Relaxed structures: SrO2

A uniaxial stress strained SrO2 along [001]. Positive strain is tensile. The atoms and the rest of the lattice relaxed, so that the only stress is the imposed one.

SrO2 (Cmcm), +0.75% uniaxial strain along [001], relaxed in r2SCAN (our DFT code):
{"group": "Cmcm", "cell": {"a": 5.138, "b": 8.263, "c": 4.93}, "sites": [["O", "8g", 0.1456, 0.1336, 0.25], ["Sr", "4c", 0, 0.1597, 0.75]]}

SrO2 (Cmcm), +0.75% uniaxial strain along [001], relaxed in PBEsol (our DFT code):
{"group": "Cmcm", "cell": {"a": 5.148, "b": 8.138, "c": 4.895}, "sites": [["O", "8g", 0.1442, 0.1339, 0.25], ["Sr", "4c", 0, 0.1613, 0.75]]}

SrO2 (Cmcm), +0.75% uniaxial strain along [001], relaxed in r2SCAN+D3(BJ) (our DFT code):
{"group": "Cmcm", "cell": {"a": 5.028, "b": 8.341, "c": 4.918}, "sites": [["O", "8g", 0.1487, 0.1325, 0.25], ["Sr", "4c", 0, 0.1572, 0.75]]}

SrO2 (Cmcm), +0.75% uniaxial strain along [001], relaxed in TM (VASP) (doubtful: it relaxed to a cell whose proportions differ from the given one's by over 8%):
{"group": "Cmcm", "cell": {"a": 4.876, "b": 8.592, "c": 4.929}, "sites": [["O", "8g", 0.1566, 0.1304, 0.25], ["Sr", "4c", 0, 0.1517, 0.75]]}

SrO2 (Cmcm), +1.5% uniaxial strain along [001], relaxed in r2SCAN (our DFT code):
{"group": "Cmcm", "cell": {"a": 5.129, "b": 8.25, "c": 4.967}, "sites": [["O", "8g", 0.1457, 0.1339, 0.25], ["Sr", "4c", 0, 0.1593, 0.75]]}

SrO2 (Cmcm), +1.5% uniaxial strain along [001], relaxed in PBEsol (our DFT code):
{"group": "Cmcm", "cell": {"a": 5.141, "b": 8.125, "c": 4.932}, "sites": [["O", "8g", 0.1444, 0.1342, 0.25], ["Sr", "4c", 0, 0.161, 0.75]]}

SrO2 (Cmcm), +1.5% uniaxial strain along [001], relaxed in r2SCAN+D3(BJ) (our DFT code):
{"group": "Cmcm", "cell": {"a": 5.023, "b": 8.324, "c": 4.955}, "sites": [["O", "8g", 0.1488, 0.1329, 0.25], ["Sr", "4c", 0, 0.1569, 0.75]]}

SrO2 (Cmcm), +1.5% uniaxial strain along [001], relaxed in TM (VASP) (doubtful: it relaxed to a cell whose proportions differ from the given one's by over 8%):
{"group": "Cmcm", "cell": {"a": 4.882, "b": 8.564, "c": 4.966}, "sites": [["O", "8g", 0.1563, 0.1308, 0.75], ["Sr", "4c", 0, 0.1518, 0.25]]}

SrO2 (Cmcm), +2.25% uniaxial strain along [001], relaxed in r2SCAN (our DFT code):
{"group": "Cmcm", "cell": {"a": 5.124, "b": 8.233, "c": 5.003}, "sites": [["O", "8g", 0.1458, 0.1342, 0.25], ["Sr", "4c", 0, 0.1591, 0.75]]}

SrO2 (Cmcm), +2.25% uniaxial strain along [001], relaxed in PBEsol (our DFT code):
{"group": "Cmcm", "cell": {"a": 5.134, "b": 8.109, "c": 4.968}, "sites": [["O", "8g", 0.1445, 0.1345, 0.25], ["Sr", "4c", 0, 0.1607, 0.75]]}

SrO2 (Cmcm), +2.25% uniaxial strain along [001], relaxed in r2SCAN+D3(BJ) (our DFT code):
{"group": "Cmcm", "cell": {"a": 5.02, "b": 8.306, "c": 4.991}, "sites": [["O", "8g", 0.1488, 0.1332, 0.25], ["Sr", "4c", 0, 0.1568, 0.75]]}

SrO2 (Cmcm), +2.25% uniaxial strain along [001], relaxed in TM (VASP) (doubtful: it relaxed to a cell whose proportions differ from the given one's by over 8%):
{"group": "Cmcm", "cell": {"a": 4.889, "b": 8.537, "c": 5.002}, "sites": [["O", "8g", 0.156, 0.1311, 0.75], ["Sr", "4c", 0, 0.1518, 0.25]]}

SrO2 (Cmcm), +2.25% uniaxial strain along [001], other dimensions held, relaxed in r2SCAN (our DFT code):
{"group": "Cmcm", "cell": {"a": 5.151, "b": 8.272, "c": 5.003}, "sites": [["O", "8g", 0.1453, 0.1343, 0.25], ["Sr", "4c", 0, 0.1589, 0.75]]}

SrO2 (Cmcm), +2.25% uniaxial strain along [001], other dimensions held, relaxed in PBEsol (our DFT code):
{"group": "Cmcm", "cell": {"a": 5.158, "b": 8.15, "c": 4.968}, "sites": [["O", "8g", 0.144, 0.1346, 0.25], ["Sr", "4c", 0, 0.1604, 0.75]]}

SrO2 (Cmcm), +2.25% uniaxial strain along [001], other dimensions held, relaxed in r2SCAN+D3(BJ) (our DFT code):
{"group": "Cmcm", "cell": {"a": 5.037, "b": 8.352, "c": 4.991}, "sites": [["O", "8g", 0.1485, 0.1332, 0.25], ["Sr", "4c", 0, 0.1564, 0.75]]}

SrO2 (Cmcm), +2.25% uniaxial strain along [001], other dimensions held, relaxed in TM (VASP) (doubtful: it relaxed to a cell whose proportions differ from the given one's by over 8%):
{"group": "Cmcm", "cell": {"a": 4.877, "b": 8.612, "c": 5.002}, "sites": [["O", "8g", 0.1565, 0.131, 0.75], ["Sr", "4c", 0, 0.1508, 0.25]]}
